Crystal record: La2Co2Pt4P3 (I41/amd)

The starting structure is that of Sm2Pt6P3 (I41/amd), with the Pt on one of its sites replaced by Co, and Sm replaced by La.

VASP relaxed the atoms and the lattice in PBE, with PBE PAW potentials (P, Co, La, Pt), a 520 eV cutoff, Gaussian smearing of 0.1 eV and 6×6×6 k-points along the computed cell's own vectors. The spins are collinear and spin–orbit coupling is left out, so no moment has an orbital part. An atom's moment is the part within a sphere round it, so the atoms' moments needn't add up to the cell's. In a test, such moments on V to Ni lay typically 0.2 to 0.4 μB from measured ordered moments. In a test, a search of spin orders like the one below ended with antiparallel spins for three in four known antiferromagnets, and with parallel ones for seven in eight ferromagnets.

Computing times, on virtual CPUs of a shared Intel Xeon server
Method | k-points | Work | Runs | Total CPU time
PBE (VASP) | 6×6×6 | 1 cell of 22 atoms, relaxed | 6 | 21 h
A total includes any relaxation, mostly from another method's geometry, and further runs for band edges, spin states, other properties or references, whose cells and meshes can differ.

The PBE formation energy is against the pure elements, each relaxed by the same method, and has no fitted corrections. In a test on known compounds, such values lay typically 0.05 eV per atom from measured enthalpies, and over 0.18 in one case of ten. It doesn't show whether the crystal is stable against other compounds.

Net spin moment of the 22-atom cell: PBE gives 0.02 μB
Formation energy: PBE gives −0.924 eV/atom
Volume: PBE gives 17.47 Å³ per atom

In PBE the state given has antiparallel spins that cancel, and no gap or one of under 0.1 eV. Its spins started with sizes of 2.5 μB on Co. The crystal was first relaxed from a start with parallel spins, and two other patterns of signs were then tried at that geometry. The lower lay 2 meV per atom of Co below the first state, so it was relaxed in its turn and is the one given. The first had parallel spins, with a net moment of 4.47 μB for this cell. So small a difference leaves the true order open. The relaxation kept the symmetry of the atoms and their starting spins. Any distortions of under 0.02 Å were then averaged out.

The crystal is tetragonal (I41/amd). Its 22-atom cell in extended XYZ format, in Å:
22
Lattice="0 -4.1158 0 -4.1158 0 0 2.0579 -2.0579 -22.6888" pbc="T T T"
P 0 -4.116 -7.733
P -2.058 -4.116 -11.344
P -2.058 -4.116 -19.077
P -2.058 -4.116 -3.612
P 0 0 0
P -2.058 -2.058 -14.956
Co 0 -4.116 -4.807
Co -2.058 -4.116 -16.152
Co -2.058 -2.058 -17.881
Co -2.058 -4.116 -6.537
La 0 -2.058 -20.354
La -2.058 -2.058 -9.009
La 0 -2.058 -2.335
La 0 -4.116 -13.679
Pt -2.058 -2.058 -4.74
Pt 0 -2.058 -16.084
Pt 0 -4.116 -10.196
Pt -2.058 -2.058 -12.493
Pt -2.058 -4.116 -1.148
Pt 0 -4.116 -17.949
Pt 0 -2.058 -6.605
Pt -2.058 -4.116 -21.541

Spin moments in μB, in the same order of atoms:
PBE: 0.00 0.00 0.00 0.00 0.00 0.00 −1.16 1.16 1.16 −1.16 −0.02 0.02 0.02 −0.02 −0.09 0.09 0.01 −0.01 0.01 0.09 −0.09 −0.01